BaMg2O3 (P-3m1)

BaMg2O3 was modelled from CaMg2O3 (P-3m1) by replacing Ca by Ba.

Method
Structure relaxed by r2SCAN in the program VASP. Also run on that structure: the hybrid HSE06 (Quantum ESPRESSO). Relaxed separately: PBEsol (Quantum ESPRESSO).

Computing times, on virtual CPUs of a shared Intel Xeon server
Method | k-points | One run
r2SCAN (VASP) | 9×9×3 | not given
PBEsol (Quantum ESPRESSO) | 9×9×3 | 3.4 min on 1 CPU
HSE06 (Quantum ESPRESSO) | 5×5×2 | 5.9 min on 16 CPUs
DD-r2SCANH (VASP) | 5×5×2 | not given
RPA@r2SCAN (VASP) | n/a | not given
One run is the wall time to compute the 6-atom cell from scratch, at fixed geometry with those k-points, plus any analysis of its bands, orbitals and charges, which differs between methods. One run of DD-r2SCANH (VASP) leaves out the run for its permittivity. The RPA's time for a cell covers about twenty starts of its program, on the primitive cell and several k-meshes, which count as one run.

The HSE06 k-mesh misses a band edge, which was reached by a step of 0.21 eV along the r2SCAN bands.

Structure
The crystal is trigonal (P-3m1). Its primitive cell in extended XYZ format, in Å:
6
Lattice="3.2554 0 0 -1.6277 2.8193 0 0 0 8.2685" pbc="T T T"
O 0 0 4.134
O 0 1.88 6.455
O 1.628 0.94 1.814
Mg 0 1.88 2.964
Mg 1.628 0.94 5.304
Ba 0 0 0

Ba has 6 O at 2.61 Å; Mg has 6 O at 2.20 to 2.21 Å.

Properties
Band gap (eV): r2SCAN gives 1.86, HSE06 gives 2.56, PBEsol gives 1.44
Formation energy (eV/atom): r2SCAN gives −2.625, PBEsol gives −2.397
Volume per atom (Å³): r2SCAN gives 12.65, PBEsol gives 12.72
Bulk modulus (GPa): PBEsol gives 112
Harmonic-mean electron mass (m_e): r2SCAN gives 0.605, PBEsol gives 0.577
Harmonic-mean hole mass (m_e): r2SCAN gives 1.02, PBEsol gives 0.86

In r2SCAN the gap is indirect; the valence edge is mainly O p; the conduction edge is mainly Ba d and O p. In VASP, PBEsol gives a harmonic-mean hole mass of 0.95 m_e (while in Quantum ESPRESSO it gives 0.86 m_e). The hybrid DD-r2SCANH in the program VASP disagrees on the band gap, giving 3.63 eV.

Stability
At 0 K, r2SCAN finds no imaginary vibration at the zone centre. The RPA's numerical error is about 5 meV per atom in a crystal with a clear gap and 15 in one without, or at times three times that, so it doesn't resolve smaller differences. In RPA@r2SCAN (VASP), at the r2SCAN geometry, this crystal's formation energy from the elements is −2.647 eV/atom.